Triclinic RbV3P5O19 from first principles

The starting structure is that of CsTi3P5O19 (Cm), with Ti replaced by V, and Cs replaced by Rb.

Method
VASP relaxed the atoms and the lattice in PBE+U, with PBE PAW potentials (O, P, V_pv, Rb_sv), a 520 eV cutoff, Gaussian smearing of 0.05 eV, U = 3.25 eV on V d and 3×3×4 k-points along the computed cell's own vectors. r2SCAN was run once at that geometry, with no U, from the same starting spins. The spins are collinear and spin–orbit coupling is left out, so no moment has an orbital part. An atom's moment is the part within a sphere round it, so the atoms' moments needn't add up to the cell's. In a test, such moments on V to Ni lay typically 0.2 to 0.4 μB from measured ordered moments. In a test, a search of spin orders like the one below ended with antiparallel spins for three in four known antiferromagnets, and with parallel ones for seven in eight ferromagnets.

Computing times, on virtual CPUs of a shared server
Method | k-points | Work | Runs | Total CPU time
PBE+U (VASP) | 3×3×4 | 1 cell of 28 atoms, relaxed | 11 | 18 h
r2SCAN (VASP) | 3×3×4 | 1 cell of 28 atoms, fixed geometry | 1 | 1.9 h
A total includes any relaxation, mostly from another method's geometry, and further runs for band edges, spin states, other properties or references, whose cells and meshes can differ.

The relaxed crystal lies within 0.1 Å of the higher symmetry Cm. In a test of crystals so near a higher symmetry, about one in twenty had stopped over 1 meV per atom short of its minimum. The PBE+U formation energy is against the pure elements, each relaxed by the same method but with no U on V. It includes the fitted corrections of Wang et al. (2021) that the Materials Project uses: −0.687 eV for each O and −1.700 eV for each V. In a test on known compounds, such values lay typically 0.05 eV per atom from measured enthalpies, and over 0.18 in one case of ten. It doesn't show whether the crystal is stable against other compounds.

Results
Net spin moment of the 28-atom cell: PBE+U gives 1.00 μB, r2SCAN gives 1.00 μB
Formation energy: PBE+U gives −2.661 eV/atom
Volume: PBE+U gives 14.52 Å³ per atom

In PBE+U the state given has antiparallel spins that don't cancel, and a gap at the computed k-points. Its spins started with sizes of 3 μB on V. The crystal was first relaxed from a start with parallel spins, and two other patterns of signs were then tried at that geometry. The lower lay 165 meV per atom of V below the first state, so it was relaxed in its turn and is the one given. The first had parallel spins, with a net moment of 3.00 μB for this cell. An order that wasn't tried may lie lower. The relaxation kept the symmetry of the atoms and their starting spins. Any distortions of under 0.02 Å were then averaged out. The crystal started in the space group Cm and ended in P1. That change may belong to this one state at 0 K, and need not be seen in a sample.

Structure
The crystal is triclinic (P1). Its 28-atom cell in JSON:
{"lattice_angstrom": [[4.6616, -7.117, 0.0097], [4.6507, 7.11, 0.0096], [-1.7026, 0.0013, 6.1322]], "species": ["O", "O", "O", "O", "O", "O", "O", "O", "O", "O", "O", "O", "O", "O", "O", "O", "O", "O", "O", "P", "P", "P", "P", "P", "V", "V", "V", "Rb"], "fractional": [[0.4886, 0.6678, 0.2615], [0.5198, 0.23, 0.4891], [0.4689, 0.2456, 0.8621], [0.1634, 0.6768, 0.1387], [0.9963, 0.3174, 0.1237], [0.7829, 0.7828, 0.155], [0.7064, 0.5168, 0.7755], [0.7785, 0.7787, 0.5393], [0.3231, 0.3226, 0.1885], [0.5155, 0.7051, 0.7746], [0.6775, 0.1644, 0.1398], [0.7585, 0.2515, 0.7888], [0.818, 0.0121, 0.9002], [0.2446, 0.468, 0.8618], [0.2293, 0.5186, 0.4884], [0.6679, 0.4891, 0.2621], [0.3186, 0.9957, 0.1241], [0.0133, 0.8202, 0.8998], [0.2507, 0.7578, 0.7879], [0.1843, 0.8139, 0.9995], [0.8137, 0.1845, 0.0004], [0.675, 0.6754, 0.3042], [0.3157, 0.6065, 0.7271], [0.6072, 0.3162, 0.7276], [0.493, 0.2456, 0.1803], [0.7639, 0.7641, 0.843], [0.2453, 0.4938, 0.1798], [0.1007, 0.0993, 0.5307]]}

Spin moments in μB, in the same order of atoms:
PBE+U: −0.01 0.00 0.00 0.02 −0.01 −0.01 −0.01 −0.01 0.00 0.00 −0.02 0.00 −0.01 0.00 0.00 0.01 0.00 −0.01 0.00 0.00 0.00 0.00 0.00 0.00 1.01 1.03 −1.01 0.00
r2SCAN: −0.02 0.00 0.00 0.02 −0.01 −0.01 −0.01 −0.01 −0.01 0.00 −0.02 0.00 −0.02 0.00 0.00 0.01 0.00 −0.01 0.00 0.00 0.00 0.01 0.00 0.00 0.97 1.03 −0.98 0.00